Relaxed structures: RuSb2

In RuSb2, every Sb atom was replaced by P, As, Sn or Pb. Each began in the structure of RuSb2, and the atoms and the lattice relaxed within its symmetry.

RuPb2 (P42/mnm), relaxed in PBEsol (VASP):
{"group": "P4_2/mnm", "cell": {"a": 6.738, "c": 3.375}, "sites": [["Pb", "4f", 0.221, 0.779, 0.5], ["Ru", "2a", 0, 0, 0]]}

RuPb2 (P42/mnm), relaxed in PBE (CP2K):
{"group": "P4_2/mnm", "cell": {"a": 6.831, "c": 3.464}, "sites": [["Pb", "4f", 0.2198, 0.7802, 0.5], ["Ru", "2a", 0, 0, 0]]}

RuPb2 (Pnnm), held on the lattice of RuSb2, relaxed in PBEsol (VASP):
{"group": "Pnnm", "cell": {"a": 5.959, "b": 6.66, "c": 3.175}, "sites": [["Pb", "4g", 0.1956, 0.3453, 0], ["Ru", "2a", 0, 0, 0]]}

RuPb2 (Pnnm), held on the lattice of RuSb2, relaxed in PBE (CP2K):
{"group": "Pnnm", "cell": {"a": 6.058, "b": 6.787, "c": 3.257}, "sites": [["Pb", "4g", 0.2011, 0.3423, 0], ["Ru", "2a", 0, 0, 0]]}
